Relaxed structures: GeTe2

Films of GeTe2 with (110) faces were cut to different thicknesses. Each has the bulk's composition, and bare surfaces. The in-plane lattice was held at the bulk's, and all atoms relaxed.

GeTe2 (I-42d), relaxed in LDA (SIESTA):
{"group": "I-42d", "cell": {"a": 5.716, "c": 11.295}, "sites": [["Ge", "4a", 0, 0, 0], ["Te", "8d", 0.1996, 0.75, 0.625]]}

The (110) surface of GeTe2 (I-42d), 6.2 Å film, relaxed in PBEsol (GPAW):
9
Lattice="6.9394 -0.0317 0 -2.0563 6.6278 0 0 0 17.4061" pbc="T T F"
Te 2.796 5.766 6.664
Ge 2.66 3.09 6.898
Te -0.021 2.756 7.352
Te -1.097 5.996 7.925
Ge 3.461 -0.009 8.703
Te 3.326 2.565 9.481
Te -0.2 2.514 10.054
Ge -1.794 6.479 10.508
Te 2.627 5.537 10.742

The (110) surface of GeTe2 (I-42d), 6.2 Å film, relaxed in LDA (SIESTA):
9
Lattice="6.9429 -0.11 0 -2.1323 6.6083 0 0 0 17.4061" pbc="T T F"
Te 2.728 5.73 6.64
Ge 2.641 3.04 6.881
Te -0.057 2.705 7.328
Te -1.192 5.939 7.921
Ge 3.459 -0.046 8.703
Te 3.32 2.545 9.485
Te -0.198 2.514 10.078
Ge -1.863 6.444 10.525
Te 2.532 5.465 10.766

The (110) surface of GeTe2 (I-42d), 8.3 Å film, relaxed in PBEsol (GPAW):
12
Lattice="6.9394 -0.0317 0 -2.0563 6.6278 0 0 0 19.4741" pbc="T T F"
Te 2.626 5.263 6.564
Ge 2.252 2.608 6.998
Te -0.21 1.967 7.975
Ge 3.785 0.427 8.352
Te -0.819 5.967 8.801
Te 3.546 3.572 9.127
Te 0.076 3.588 10.347
Te 2.651 5.951 10.673
Ge 0.316 0.442 11.122
Te 3.259 1.952 11.499
Ge 5.721 2.592 12.476
Te -0.843 5.279 12.91

The (110) surface of GeTe2 (I-42d), 8.3 Å film, relaxed in LDA (SIESTA):
12
Lattice="6.9429 -0.11 0 -2.1323 6.6083 0 0 0 19.4741" pbc="T T F"
Te 2.587 5.231 6.518
Ge 2.252 2.594 6.952
Te -0.251 1.935 7.85
Ge 3.798 0.386 8.336
Te -0.92 5.945 8.766
Te 3.494 3.46 9.18
Te 0.023 3.515 10.294
Te 2.552 5.89 10.709
Ge 0.326 0.441 11.138
Te 3.221 1.88 11.624
Ge 5.723 2.539 12.522
Te -0.884 5.286 12.956

The (110) surface of GeTe2 (I-42d), 10.3 Å film, relaxed in PBEsol (GPAW):
15
Lattice="6.9394 -0.0317 0 -2.0563 6.6278 0 0 0 21.5422" pbc="T T F"
Ge 1.628 2.738 6.672
Te 6.011 2.083 6.842
Te 2.597 5.233 6.778
Te 3.624 2.281 8.512
Te -0.993 5.492 8.613
Ge 1.475 6.267 8.886
Te 0.1 2.535 10.285
Ge -1.993 6.581 10.771
Te 2.488 5.76 11.257
Ge -0.68 3.356 12.657
Te -0.66 5.942 12.929
Te 3.759 2.464 13.031
Te 4.646 0.239 14.701
Te 0.636 2.585 14.764
Ge 2.74 4.24 14.87

The (110) surface of GeTe2 (I-42d), 10.3 Å film, relaxed in LDA (SIESTA):
15
Lattice="6.9429 -0.11 0 -2.1323 6.6083 0 0 0 21.5422" pbc="T T F"
Ge 1.636 2.686 6.688
Te 2.603 5.199 6.804
Te 6.003 2.012 6.873
Te 3.574 2.246 8.592
Te -1.111 5.443 8.579
Ge 1.383 6.192 8.902
Te 0.083 2.547 10.25
Ge -2.068 6.561 10.771
Te 2.399 5.675 11.292
Ge -0.708 3.368 12.64
Te 3.706 2.424 12.95
Te -0.72 5.971 12.963
Te 4.639 0.169 14.67
Te 0.598 2.49 14.738
Ge 2.719 4.15 14.854

The (110) surface of GeTe2 (I-42d), 12.4 Å film, relaxed in PBEsol (GPAW):
18
Lattice="6.9394 -0.0317 0 -2.0563 6.6278 0 0 0 23.6102" pbc="T T F"
Te 2.653 5.581 6.558
Ge 1.856 3.066 6.682
Te -0.63 2.406 6.844
Te 3.823 2.608 8.498
Te -0.761 5.723 8.804
Ge 1.687 6.588 8.754
Te 0.115 2.83 10.343
Ge 0.227 0.256 10.907
Te 2.786 5.634 10.91
Te 3.814 2.32 12.7
Ge -0.801 3.57 12.703
Te -0.913 6.144 13.267
Te 0.267 2.409 14.806
Ge 2.715 3.274 14.857
Te 2.795 5.922 15.112
Te -1.658 5.72 16.766
Ge 0.828 6.38 16.928
Te 3.681 2.267 17.052
